Relaxed structures: HfZr3

In HfZr3, every Hf atom was replaced by Ti, Nb or Ta. Each began in the structure of HfZr3, and the atoms and the lattice relaxed within its symmetry.

HfZr3 (Pmm2), relaxed in SOGGA (VASP):
{"group": "Pmm2", "cell": {"a": 3.177, "b": 5.074, "c": 5.497}, "sites": [["Hf", "1a", 0, 0, 0.0001], ["Zr", "1b", 0, 0.5, 0.3338], ["Zr", "1c", 0.5, 0, 0.5007], ["Zr", "1d", 0.5, 0.5, 0.8364]]}

TiZr3 (Pmm2), relaxed in PBEsol (our DFT code):
{"group": "Pmm2", "cell": {"a": 3.135, "b": 4.987, "c": 5.391}, "sites": [["Ti", "1a", 0, 0, 0.0003], ["Zr", "1b", 0, 0.5, 0.3305], ["Zr", "1c", 0.5, 0, 0.4968], ["Zr", "1d", 0.5, 0.5, 0.8434]]}

TiZr3 (Pmm2), relaxed in SOGGA (VASP):
{"group": "Pmm2", "cell": {"a": 3.132, "b": 4.979, "c": 5.381}, "sites": [["Ti", "1a", 0, 0, 0.9998], ["Zr", "1b", 0, 0.5, 0.3312], ["Zr", "1c", 0.5, 0, 0.4963], ["Zr", "1d", 0.5, 0.5, 0.8438]]}

TiZr3 (Pmm2), relaxed in r2SCAN (our DFT code):
{"group": "Pmm2", "cell": {"a": 3.187, "b": 5.027, "c": 5.49}, "sites": [["Ti", "1a", 0, 0, 0.0012], ["Zr", "1b", 0, 0.5, 0.3298], ["Zr", "1c", 0.5, 0, 0.4971], ["Zr", "1d", 0.5, 0.5, 0.843]]}

NbZr3 (Pmm2), relaxed in PBEsol (our DFT code):
{"group": "Pmm2", "cell": {"a": 3.543, "b": 4.739, "c": 4.974}, "sites": [["Nb", "1a", 0, 0, 0.9668], ["Zr", "1b", 0, 0.5, 0.365], ["Zr", "1c", 0.5, 0, 0.4529], ["Zr", "1d", 0.5, 0.5, 0.8864]]}

NbZr3 (Pmm2), relaxed in SOGGA (VASP):
{"group": "Pmm2", "cell": {"a": 3.532, "b": 4.733, "c": 4.966}, "sites": [["Nb", "1a", 0, 0, 0.9666], ["Zr", "1b", 0, 0.5, 0.3651], ["Zr", "1c", 0.5, 0, 0.4531], ["Zr", "1d", 0.5, 0.5, 0.8862]]}

NbZr3 (Pmm2), relaxed in r2SCAN (our DFT code):
{"group": "Pmm2", "cell": {"a": 3.61, "b": 4.761, "c": 5.08}, "sites": [["Nb", "1a", 0, 0, 0.9702], ["Zr", "1b", 0, 0.5, 0.3588], ["Zr", "1c", 0.5, 0, 0.4585], ["Zr", "1d", 0.5, 0.5, 0.8835]]}

TaZr3 (Pmm2), unstable to distortion according to a learned potential, relaxed in PBEsol (our DFT code):
{"group": "Pmm2", "cell": {"a": 2.983, "b": 5.074, "c": 5.535}, "sites": [["Ta", "1a", 0, 0, 0.0303], ["Zr", "1b", 0, 0.5, 0.2954], ["Zr", "1c", 0.5, 0, 0.5324], ["Zr", "1d", 0.5, 0.5, 0.813]]}

TaZr3 (Pmm2), unstable to distortion according to a learned potential, relaxed in SOGGA (VASP):
{"group": "Pmm2", "cell": {"a": 2.982, "b": 5.061, "c": 5.53}, "sites": [["Ta", "1a", 0, 0, 0.03], ["Zr", "1b", 0, 0.5, 0.2958], ["Zr", "1c", 0.5, 0, 0.5321], ["Zr", "1d", 0.5, 0.5, 0.8131]]}

TaZr3 (Pmm2), unstable to distortion according to a learned potential, relaxed in r2SCAN (our DFT code):
{"group": "Pmm2", "cell": {"a": 3.033, "b": 5.096, "c": 5.635}, "sites": [["Ta", "1a", 0, 0, 0.0289], ["Zr", "1b", 0, 0.5, 0.2957], ["Zr", "1c", 0.5, 0, 0.5319], ["Zr", "1d", 0.5, 0.5, 0.8145]]}

NbZr3 (Pmm2), held on the lattice of HfZr3, relaxed in PBEsol (our DFT code):
{"group": "Pmm2", "cell": {"a": 3.181, "b": 5.084, "c": 5.505}, "sites": [["Nb", "1a", 0, 0, 0.9479], ["Zr", "1b", 0, 0.5, 0.3849], ["Zr", "1c", 0.5, 0, 0.445], ["Zr", "1d", 0.5, 0.5, 0.8933]]}

NbZr3 (Pmm2), held on the lattice of HfZr3, relaxed in SOGGA (VASP):
{"group": "Pmm2", "cell": {"a": 3.177, "b": 5.074, "c": 5.497}, "sites": [["Nb", "1a", 0, 0, 0.9624], ["Zr", "1b", 0, 0.5, 0.3686], ["Zr", "1c", 0.5, 0, 0.4586], ["Zr", "1d", 0.5, 0.5, 0.8814]]}

NbZr3 (Pmm2), held on the lattice of HfZr3, relaxed in r2SCAN (our DFT code) (doubtful: this method may have relaxed the cell to another structure than the given one):
{"group": "Pmm2", "cell": {"a": 3.232, "b": 5.127, "c": 5.603}, "sites": [["Nb", "1a", 0, 0, 0.0191], ["Zr", "1b", 0, 0.5, 0.3167], ["Zr", "1c", 0.5, 0, 0.5033], ["Zr", "1d", 0.5, 0.5, 0.8321]]}
